Hf2InO (R3m)

This crystal was derived from Hf2InN (R3m) by replacing N by O.

How was it computed?
We optimised the atoms and lattice with plane-wave r2SCAN in our DFT code, keeping the symmetry. For comparison we relaxed it with the hybrid HSE06 (our DFT code).

Computing times, on virtual CPUs of a shared AMD EPYC server
Method | k-points | One run
r2SCAN (our DFT code) | 14×14×14 | 2.5 min on 1 CPU
r2SCAN+rVV10 (VASP) | 14×14×14 | not given
HSE06 (our DFT code) | 11×11×11 | 60 s on 8 CPUs
One run is the wall time to compute the 4-atom cell from scratch, at fixed geometry with those k-points, plus any analysis of its bands, orbitals and charges, which differs between methods.

The plasma energy is the unscreened one, from the bands' slopes on the Fermi surface, which was sampled on a fine grid of its own, and not on the k-mesh. It is not the plasmon's energy, which is shifted by transitions between bands. Among metals that have been measured, Drude fits to optical data mostly come within 10% of such values for simple and noble metals. They are up to about 40% lower for transition metals and their compounds, and lower still for strongly correlated ones. The mean over directions is a root mean square. Spin-orbit coupling can matter with Hf: in tests on metals with 5d elements, it lowered the plasma energy by 5% typically and 17% at most. The product ρλ of resistivity and mean free path follows from the Fermi surface alone, which was sampled on a fine grid of its own, and not on the k-mesh. It assumes one mean free path λ for all electrons, and gives neither ρ nor λ by itself. The smaller it is, the less resistivity a thin film's or wire's surfaces add. As a guide to real films it is rough: among metals that have been measured, fits to resistivity against thickness match it for some, and are larger for most, at times tenfold. The mean over directions is a harmonic one. Spin-orbit coupling can matter with Hf: in tests on W and Pt, it raised ρλ by 10 to 25%. HSE06 tends to make a metal's bands too wide and its moments too large, so a GGA is often nearer to measurement.

Where are the atoms?
{"space_group": "R3m (No. 160, hexagonal axes)", "abc_angstrom": [3.124, 3.124, 23.724], "angles": [90, 90, 120], "sites": [["O", "3a", 0, 0, 0.611], ["In", "3a", 0, 0, 0.444], ["Hf", "3a", 0, 0, 0.0057], ["Hf", "3a", 0, 0, 0.2161]]}

What does the calculation predict?
Property | Method and value
Formation energy (eV/atom) | r2SCAN gives −1.317, HSE06 gives −1.222
Volume per atom (Å³) | r2SCAN gives 16.71, HSE06 gives 16.79
Drude plasma energy (mean over directions), in eV | r2SCAN gives 3.52
Resistivity times mean free path, ρλ (mean over directions), in 10⁻¹⁶ Ω m² | r2SCAN gives 16.8

It has no band gap in r2SCAN, and the states at the Fermi level are mainly Hf d. It has none in HSE06 either.

What is known of its stability?
At 0 K, PBEsol in our DFT code finds an imaginary vibration in a supercell of 500 atoms, which may only come from too few k-points.